Relaxed structures: CuBSe2

Biaxial strain was applied to CuBSe2 in the (100) plane. Positive strain is tensile. The atoms and the rest of the lattice relaxed, so that the only stress is the imposed one.

CuBSe2 (I-42d), relaxed in HISS+SOC (our DFT code):
{"group": "I-42d", "cell": {"a": 5.307, "c": 9.545}, "sites": [["B", "4b", 0, 0, 0.5], ["Cu", "4a", 0, 0, 0], ["Se", "8d", 0.1976, 0.75, 0.625]]}

CuBSe2 (I-42d), relaxed in vdW-DF-cx (SIESTA):
{"group": "I-42d", "cell": {"a": 5.363, "c": 9.659}, "sites": [["B", "4b", 0, 0, 0.5], ["Cu", "4a", 0, 0, 0], ["Se", "8d", 0.2025, 0.75, 0.625]]}

CuBSe2 (I-42d), -1.5% biaxial strain in the (100) plane, relaxed in HSE06 (our DFT code):
{"group": "I2_12_12_1", "cell": {"a": 5.245, "b": 5.401, "c": 9.435}, "sites": [["B", "4c", 0, 0.25, 0.1258], ["Cu", "4c", 0, 0.25, 0.6225], ["Se", "4a", 0.2003, 0.5, 0.25], ["Se", "4b", 0.25, 0.0533, 0]]}

CuBSe2 (I-42d), -1.5% biaxial strain in the (100) plane, relaxed in PBEsol (our DFT code):
{"group": "I2_12_12_1", "cell": {"a": 5.16, "b": 5.319, "c": 9.5}, "sites": [["B", "4c", 0, 0.25, 0.1259], ["Cu", "4c", 0, 0.25, 0.6225], ["Se", "4a", 0.2068, 0.5, 0.25], ["Se", "4b", 0.25, 0.047, 0]]}

CuBSe2 (I-42d), -1.5% biaxial strain in the (100) plane, relaxed in r2SCAN (our DFT code):
{"group": "I2_12_12_1", "cell": {"a": 5.207, "b": 5.363, "c": 9.528}, "sites": [["B", "4c", 0, 0.25, 0.1257], ["Cu", "4c", 0, 0.25, 0.6226], ["Se", "4a", 0.2052, 0.5, 0.25], ["Se", "4b", 0.25, 0.0483, 0]]}

CuBSe2 (I-42d), -1.5% biaxial strain in the (100) plane, relaxed in LDA (VASP):
{"group": "I2_12_12_1", "cell": {"a": 5.119, "b": 5.278, "c": 9.46}, "sites": [["B", "4c", 0, 0.25, 0.1259], ["Cu", "4c", 0, 0.25, 0.6226], ["Se", "4a", 0.208, 0.5, 0.25], ["Se", "4b", 0.25, 0.0458, 0]]}

CuBSe2 (I-42d), -1.5% biaxial strain in the (100) plane, relaxed in HISS+SOC (our DFT code):
{"group": "I2_12_12_1", "cell": {"a": 5.227, "b": 5.381, "c": 9.401}, "sites": [["B", "4c", 0, 0.25, 0.1258], ["Cu", "4c", 0, 0.25, 0.6226], ["Se", "4a", 0.1994, 0.5, 0.25], ["Se", "4b", 0.25, 0.0541, 0]]}

CuBSe2 (I-42d), -3% biaxial strain in the (100) plane, relaxed in HSE06 (our DFT code):
{"group": "I2_12_12_1", "cell": {"a": 5.165, "b": 5.479, "c": 9.291}, "sites": [["B", "4c", 0, 0.25, 0.1268], ["Cu", "4c", 0, 0.25, 0.6195], ["Se", "4a", 0.2023, 0.5, 0.25], ["Se", "4b", 0.25, 0.0553, 0]]}

CuBSe2 (I-42d), -3% biaxial strain in the (100) plane, relaxed in PBEsol (our DFT code):
{"group": "I2_12_12_1", "cell": {"a": 5.081, "b": 5.402, "c": 9.355}, "sites": [["B", "4c", 0, 0.25, 0.127], ["Cu", "4c", 0, 0.25, 0.6194], ["Se", "4a", 0.2087, 0.5, 0.25], ["Se", "4b", 0.25, 0.0494, 0]]}

CuBSe2 (I-42d), -3% biaxial strain in the (100) plane, relaxed in r2SCAN (our DFT code):
{"group": "I2_12_12_1", "cell": {"a": 5.128, "b": 5.442, "c": 9.383}, "sites": [["B", "4c", 0, 0.25, 0.1267], ["Cu", "4c", 0, 0.25, 0.6198], ["Se", "4a", 0.207, 0.5, 0.25], ["Se", "4b", 0.25, 0.0505, 0]]}

CuBSe2 (I-42d), -3% biaxial strain in the (100) plane, relaxed in LDA (VASP):
{"group": "I2_12_12_1", "cell": {"a": 5.041, "b": 5.36, "c": 9.316}, "sites": [["B", "4c", 0, 0.25, 0.1269], ["Cu", "4c", 0, 0.25, 0.6196], ["Se", "4a", 0.2098, 0.5, 0.25], ["Se", "4b", 0.25, 0.0482, 0]]}

CuBSe2 (I-42d), -3% biaxial strain in the (100) plane, relaxed in HISS+SOC (our DFT code):
{"group": "I2_12_12_1", "cell": {"a": 5.148, "b": 5.457, "c": 9.258}, "sites": [["B", "4c", 0, 0.25, 0.1268], ["Cu", "4c", 0, 0.25, 0.6197], ["Se", "4a", 0.2013, 0.5, 0.25], ["Se", "4b", 0.25, 0.056, 0]]}

CuBSe2 (I-42d), -4.5% biaxial strain in the (100) plane, relaxed in HSE06 (our DFT code):
{"group": "I2_12_12_1", "cell": {"a": 5.085, "b": 5.559, "c": 9.148}, "sites": [["B", "4c", 0, 0.25, 0.1281], ["Cu", "4c", 0, 0.25, 0.6159], ["Se", "4a", 0.2045, 0.5, 0.25], ["Se", "4b", 0.25, 0.0576, 0]]}

CuBSe2 (I-42d), -4.5% biaxial strain in the (100) plane, relaxed in PBEsol (our DFT code):
{"group": "I2_12_12_1", "cell": {"a": 5.003, "b": 5.487, "c": 9.211}, "sites": [["B", "4c", 0, 0.25, 0.1283], ["Cu", "4c", 0, 0.25, 0.6158], ["Se", "4a", 0.211, 0.5, 0.25], ["Se", "4b", 0.25, 0.0522, 0]]}

CuBSe2 (I-42d), -4.5% biaxial strain in the (100) plane, relaxed in r2SCAN (our DFT code):
{"group": "I2_12_12_1", "cell": {"a": 5.049, "b": 5.524, "c": 9.238}, "sites": [["B", "4c", 0, 0.25, 0.1278], ["Cu", "4c", 0, 0.25, 0.6164], ["Se", "4a", 0.209, 0.5, 0.25], ["Se", "4b", 0.25, 0.053, 0]]}

CuBSe2 (I-42d), -4.5% biaxial strain in the (100) plane, relaxed in LDA (VASP):
{"group": "I2_12_12_1", "cell": {"a": 4.963, "b": 5.446, "c": 9.172}, "sites": [["B", "4c", 0, 0.25, 0.1283], ["Cu", "4c", 0, 0.25, 0.616], ["Se", "4a", 0.2121, 0.5, 0.25], ["Se", "4b", 0.25, 0.051, 0]]}

CuBSe2 (I-42d), -4.5% biaxial strain in the (100) plane, relaxed in HISS+SOC (our DFT code):
{"group": "I2_12_12_1", "cell": {"a": 5.068, "b": 5.536, "c": 9.114}, "sites": [["B", "4c", 0, 0.25, 0.128], ["Cu", "4c", 0, 0.25, 0.6164], ["Se", "4a", 0.2035, 0.5, 0.25], ["Se", "4b", 0.25, 0.0582, 0]]}

CuBSe2 (I-42d), -4.5% biaxial strain in the (100) plane, relaxed in vdW-DF-cx (SIESTA):
{"group": "I2_12_12_1", "cell": {"a": 5.122, "b": 5.626, "c": 9.222}, "sites": [["B", "4c", 0, 0.25, 0.1288], ["Cu", "4c", 0, 0.25, 0.6133], ["Se", "4a", 0.2092, 0.5, 0.25], ["Se", "4b", 0.25, 0.0556, 0]]}

CuBSe2 (I-42d), -4.5% biaxial strain in the (100) plane, other dimensions held, relaxed in HSE06 (our DFT code):
{"group": "I2_12_12_1", "cell": {"a": 5.085, "b": 5.325, "c": 9.148}, "sites": [["B", "4c", 0, 0.25, 0.1268], ["Cu", "4c", 0, 0.25, 0.6202], ["Se", "4a", 0.2037, 0.5, 0.25], ["Se", "4b", 0.25, 0.0528, 0]]}

CuBSe2 (I-42d), -4.5% biaxial strain in the (100) plane, other dimensions held, relaxed in PBEsol (our DFT code):
{"group": "I2_12_12_1", "cell": {"a": 5.003, "b": 5.239, "c": 9.211}, "sites": [["B", "4c", 0, 0.25, 0.1268], ["Cu", "4c", 0, 0.25, 0.6204], ["Se", "4a", 0.2089, 0.5, 0.25], ["Se", "4b", 0.25, 0.0479, 0]]}

CuBSe2 (I-42d), -4.5% biaxial strain in the (100) plane, other dimensions held, relaxed in r2SCAN (our DFT code):
{"group": "I2_12_12_1", "cell": {"a": 5.049, "b": 5.287, "c": 9.238}, "sites": [["B", "4c", 0, 0.25, 0.1266], ["Cu", "4c", 0, 0.25, 0.6206], ["Se", "4a", 0.2077, 0.5, 0.25], ["Se", "4b", 0.25, 0.0486, 0]]}

CuBSe2 (I-42d), -4.5% biaxial strain in the (100) plane, other dimensions held, relaxed in LDA (VASP):
{"group": "I2_12_12_1", "cell": {"a": 4.963, "b": 5.197, "c": 9.172}, "sites": [["B", "4c", 0, 0.25, 0.1268], ["Cu", "4c", 0, 0.25, 0.6206], ["Se", "4a", 0.2098, 0.5, 0.25], ["Se", "4b", 0.25, 0.0468, 0]]}

CuBSe2 (I-42d), -4.5% biaxial strain in the (100) plane, other dimensions held, relaxed in HISS+SOC (our DFT code):
{"group": "I2_12_12_1", "cell": {"a": 5.068, "b": 5.307, "c": 9.114}, "sites": [["B", "4c", 0, 0.25, 0.1267], ["Cu", "4c", 0, 0.25, 0.6204], ["Se", "4a", 0.2028, 0.5, 0.25], ["Se", "4b", 0.25, 0.0534, 0]]}
